Relaxed structures: Tl3AsSe3

In Tl3AsSe3, a fraction x of the Se atoms was replaced by S. Every composition used one cell of 7 atoms with 3 of these sites, and the atoms and the lattice relaxed.

Tl3AsSe3 (R3m), relaxed in PBEsol (VASP):
{"group": "R3m", "cell": {"a": 9.749, "c": 7.092}, "sites": [["As", "3a", 0, 0, 0.693], ["Se", "9b", 0.2053, 0.4105, 0.512], ["Tl", "9b", 0.2053, 0.4107, 0.9533]]}

Tl3AsSe2S (Cm), relaxed in PBE (CP2K):
{"group": "Cm", "cell": {"a": 7.762, "b": 10.054, "c": 6.359, "beta": 118.38}, "sites": [["As", "2a", 0.2934, 0, 0.2834], ["S", "2a", 0.2534, 0, 0.9046], ["Se", "4b", 0.0961, 0.1905, 0.2834], ["Tl", "2a", 0.3531, 0.5, 0.4512], ["Tl", "4b", 0.1594, 0.2985, 0.8525]]}

Tl3AsSeS2 (Cm), relaxed in PBE (CP2K) (doubtful: the result may have an error that comes from the set-up or the analysis):
{"group": "Cm", "cell": {"a": 7.392, "b": 10.433, "c": 6.165, "beta": 116.98}, "sites": [["As", "2a", 0.2156, 0.5, 0.6966], ["S", "4b", 0.4214, 0.3283, 0.7396], ["Se", "2a", 0.1852, 0.5, 0.0776], ["Tl", "2a", 0.1378, 0, 0.5323], ["Tl", "4b", 0.3538, 0.2064, 0.1516]]}

Tl3AsS3 (R3m), relaxed in PBE (CP2K):
{"group": "R3m", "cell": {"a": 9.872, "c": 7.272}, "sites": [["As", "3a", 0, 0, 0.715], ["S", "9b", 0.2122, 0.4244, 0.5175], ["Tl", "9b", 0.2013, 0.4026, 0.9405]]}
